BaNaBiTe3 (P21/m)

This crystal was built from BaAgBiTe3 (P21/m) by replacing Ag by Na.

r2SCAN: meta-GGA DFT (VASP), gave the structure
HSE06: hybrid DFT (VASP), at the r2SCAN geometry
PBEsol: plane-wave DFT (VASP), relaxed for itself

Computing times, on virtual CPUs of a shared AMD EPYC server
Method | k-points | One run
r2SCAN (VASP) | 3×6×3 | not given
r2SCAN (GPAW) | 3×6×3 | 16 min on 8 CPUs
PBEsol (VASP) | 3×6×3 | not given
HSE06 (VASP) | 2×3×2 | not given
One run is the wall time to compute the 12-atom cell from scratch, at fixed geometry with those k-points, plus any analysis of its bands, orbitals and charges, which differs between methods.

The cell's proportions changed by 24% as it relaxed. Spin-orbit coupling is left out of the properties listed below, though the crystal holds Bi and Te.

data_BaNaBiTe3
_symmetry_space_group_name_H-M 'P21/m'
_symmetry_Int_Tables_number 11
_cell_length_a 8.672
_cell_length_b 4.726
_cell_length_c 11.158
_cell_angle_alpha 90
_cell_angle_beta 110.27
_cell_angle_gamma 90
loop_
_atom_site_label
_atom_site_fract_x
_atom_site_fract_y
_atom_site_fract_z
Na1 0.1081 0.75 0.1116
Te1 0.0617 0.75 0.377
Te2 0.4545 0.25 0.6449
Te3 0.2766 0.25 0.0349
Ba1 0.7228 0.25 0.2014
Bi1 0.2939 0.25 0.3638

Property | r2SCAN | HSE06 | PBEsol
Band gap (eV) | 0.87 | 1.12 | 0.28
Formation energy (eV/atom) | −1.042 | n/a | −0.866
Volume per atom (Å³) | 35.74 | n/a | 33.56
Harmonic-mean electron mass (m_e) | 0.289 | n/a | n/a
Harmonic-mean hole mass (m_e) | 0.42 | n/a | n/a

In r2SCAN the gap is direct; the valence edge is mainly Te p; the conduction edge is mainly Bi p and Te p.

At 0 K, the machine-learned potential PET-MAD-S 1.6 finds no imaginary vibration in a supercell of 48 atoms.